Relaxed structures: SrAl4

One point defect at a time was put into SrAl4: Al vacancy (5-fold site); Sr vacancy; N interstitial. The perfect cell has 25 atoms. Its lattice was held, and the atoms relaxed.

A neutral Al vacancy (5-fold site) in SrAl4 (I4/mmm), 25-atom cell, relaxed in r2SCAN (VASP):
{"group": "I4", "cell": {"a": 9.93, "c": 11.23}, "sites": [["Al", "2a", 0, 0, 0.5968], ["Al", "4b", 0, 0.5, 0.4504], ["Al", "8c", 0.0929, 0.1875, 0.9449], ["Al", "8c", 0.0945, 0.1944, 0.451], ["Al", "8c", 0.1012, 0.7026, 0.0815], ["Al", "8c", 0.1078, 0.6979, 0.3171], ["Sr", "2a", 0, 0, 0.205], ["Sr", "8c", 0.1, 0.6993, 0.701]]}

A neutral Al vacancy (5-fold site) in SrAl4 (I4/mmm), 25-atom cell, relaxed in PBEsol (VASP):
{"group": "I4", "cell": {"a": 9.853, "c": 11.209}, "sites": [["Al", "2a", 0, 0, 0.6104], ["Al", "4b", 0, 0.5, 0.4503], ["Al", "8c", 0.0914, 0.185, 0.9403], ["Al", "8c", 0.0933, 0.1922, 0.454], ["Al", "8c", 0.1016, 0.7043, 0.0813], ["Al", "8c", 0.1074, 0.6997, 0.3164], ["Sr", "2a", 0, 0, 0.2036], ["Sr", "8c", 0.1004, 0.696, 0.7004]]}

A neutral Sr vacancy in SrAl4 (I4/mmm), 25-atom cell, relaxed in r2SCAN (VASP):
{"group": "I4/m", "cell": {"a": 9.93, "c": 11.23}, "sites": [["Al", "4d", 0, 0.5, 0.25], ["Al", "4e", 0, 0, 0.385], ["Al", "16i", 0.0982, 0.7053, 0.1151], ["Al", "16i", 0.1, 0.2007, 0.2515], ["Sr", "8h", 0.0988, 0.6988, 0.5]]}

A neutral Sr vacancy in SrAl4 (I4/mmm), 25-atom cell, relaxed in PBEsol (VASP):
{"group": "I4/m", "cell": {"a": 9.853, "c": 11.209}, "sites": [["Al", "4d", 0, 0.5, 0.25], ["Al", "4e", 0, 0, 0.3856], ["Al", "16i", 0.0972, 0.7062, 0.1144], ["Al", "16i", 0.1009, 0.2016, 0.2528], ["Sr", "8h", 0.0984, 0.699, 0.5]]}

A neutral N interstitial in SrAl4 (I4/mmm), 25-atom cell, relaxed in r2SCAN (VASP):
26
Lattice="2.2204 -6.6613 -5.6151 -2.2204 6.6613 -5.6151 6.6613 2.2204 -5.6151" pbc="T T T"
Al 6.652 0.003 -13.982
Al 4.426 2.208 -14
Sr 4.425 0.028 -11.238
Sr 4.46 4.441 -11.148
Al 2.173 -2.208 -9.931
Al 6.709 -2.232 -9.931
Al 2.243 2.189 -9.834
Al 2.198 6.693 -9.834
Al 4.441 -2.22 -8.709
Al 2.236 0.012 -8.385
Al 6.614 0.022 -8.417
Al 0.01 2.218 -8.367
Al 2.22 4.441 -8.373
Al 4.459 2.069 -8.349
N 4.441 -2.22 -6.858
Al 0 0 -6.881
Al 4.471 4.375 -6.928
Al -0.03 4.507 -6.928
Al 4.446 -4.131 -6.81
Al 4.436 -0.31 -6.81
Sr 2.237 2.193 -5.623
Sr 2.201 -2.221 -5.533
Al 0 0 -4.27
Al 0.048 2.198 -2.802
Al 2.202 0.152 -2.734
Sr 0 0 -0.003

A neutral N interstitial in SrAl4 (I4/mmm), 25-atom cell, relaxed in PBEsol (VASP):
26
Lattice="2.2031 -6.6093 -5.6047 -2.2031 6.6093 -5.6047 6.6093 2.2031 -5.6047" pbc="T T T"
Al 6.598 0.006 -13.954
Al 4.395 2.201 -13.973
Sr 4.392 0.026 -11.215
Sr 4.422 4.404 -11.122
Al 2.144 -2.191 -9.926
Al 6.669 -2.216 -9.926
Al 2.227 2.165 -9.827
Al 2.179 6.648 -9.827
Al 4.406 -2.203 -8.703
Al 2.214 0.002 -8.368
Al 6.564 0.014 -8.404
Al 2.203 4.406 -8.365
Al 4.424 2.046 -8.326
Al 0.011 2.197 -8.349
Al 0 0 -6.852
Al 4.436 4.342 -6.91
Al -0.029 4.471 -6.91
Al 4.409 -4.116 -6.792
N 4.406 -2.203 -6.839
Al 4.403 -0.29 -6.792
Sr 2.217 2.177 -5.61
Sr 2.187 -2.201 -5.518
Al 0 0 -4.266
Al 0.046 2.189 -2.8
Al 2.185 0.157 -2.721
Sr 0 0 -0.009
